Relaxed structures: MnFe3

In MnFe3, a fraction x of the Fe atoms was replaced by Co. Every composition used one cell of 8 atoms with 6 of these sites, and the atoms and the lattice relaxed.

MnFe3 (P4/mmm), spin-polarized, relaxed in PBEsol (GPAW):
{"group": "P4/mmm", "cell": {"a": 3.964, "c": 2.766}, "sites": [["Fe", "1a", 0, 0, 0], ["Fe", "2e", 0, 0.5, 0.5], ["Mn", "1c", 0.5, 0.5, 0]]}

MnFeCo2 (P4/mmm), spin-polarized, relaxed in PBEsol (GPAW):
{"group": "P4/mmm", "cell": {"a": 3.993, "c": 2.814}, "sites": [["Co", "2e", 0, 0.5, 0.5], ["Fe", "1a", 0, 0, 0], ["Mn", "1c", 0.5, 0.5, 0]]}

MnCo3 (P4/mmm), spin-polarized, relaxed in PBEsol (GPAW):
{"group": "P4/mmm", "cell": {"a": 3.979, "c": 2.793}, "sites": [["Co", "1a", 0, 0, 0], ["Co", "2e", 0, 0.5, 0.5], ["Mn", "1c", 0.5, 0.5, 0]]}
